Tm2Co3Al9 (Cmcm)

The starting structure is that of Lu2Ir3Al9 (Cmcm), with Lu replaced by Tm, and Ir replaced by Co.

VASP relaxed the atoms and the lattice in PBE, with PBE PAW potentials (Al, Co, Tm_3), a 520 eV cutoff, Gaussian smearing of 0.1 eV and 4×4×3 k-points along the computed cell's own vectors. The spins are collinear and spin–orbit coupling is left out, so no moment has an orbital part. An atom's moment is the part within a sphere round it, so the atoms' moments needn't add up to the cell's.

Computing times, on virtual CPUs of a shared server
Method | k-points | Work | Runs | Total CPU time
PBE (VASP) | 4×4×3 | 1 cell of 28 atoms, relaxed | 4 | 2.5 h
A total includes any relaxation, mostly from another method's geometry, and further runs for band edges, spin states, other properties or references, whose cells and meshes can differ.

The 4f electrons of Tm are frozen in the core, as in Tm³⁺, so no computed moment includes theirs. By Hund's rules the free ion has 7 μB, from spin and orbit together, and a crystal's field can lower that. The PBE formation energy is against the pure elements, each relaxed by the same method, and has no fitted corrections. In a test on known compounds, such values lay typically 0.05 eV per atom from measured enthalpies, and over 0.18 in one case of ten. It doesn't show whether the crystal is stable against other compounds.

Net spin moment of the 28-atom cell, without the 4f electrons of Tm: PBE gives 0.00 μB
Formation energy: PBE gives −0.555 eV/atom
Volume: PBE gives 15.57 Å³ per atom

In PBE the state given has no atom with a moment of 0.1 μB or more, and no gap or one of under 0.1 eV. Its spins started with sizes of 2.5 μB on Co. The crystal was first relaxed from a start with parallel spins, and two other patterns of signs were then tried at that geometry. Both ended with much the same moments as the first. An order that wasn't tried may lie lower. The relaxation kept the symmetry of the atoms and their starting spins. Any distortions of under 0.02 Å were then averaged out.

The crystal is orthorhombic, Cmcm (No. 63), with a = 12.679 Å, b = 7.432 Å, c = 9.253 Å. These and the sites are of the conventional cell, and the computed one has 28 atoms.

Element | Site | Position | Spin moment in PBE, without the 4f electrons of Tm (μB)
Al | 4c | 0, 0.1242, 1/4 | 0.00
Al | 16h | 0.1690, 0.1664, 0.0718 | 0.00
Al | 8f | 0, 0.6682, 0.0433 | 0.00
Al | 8g | 0.1083, 0.4471, 1/4 | 0.00
Co | 8e | 0.3287, 0, 0 | 0.00
Co | 4a | 0, 0, 0 | 0.00
Tm | 8g | 0.3398, 0.3331, 1/4 | 0.00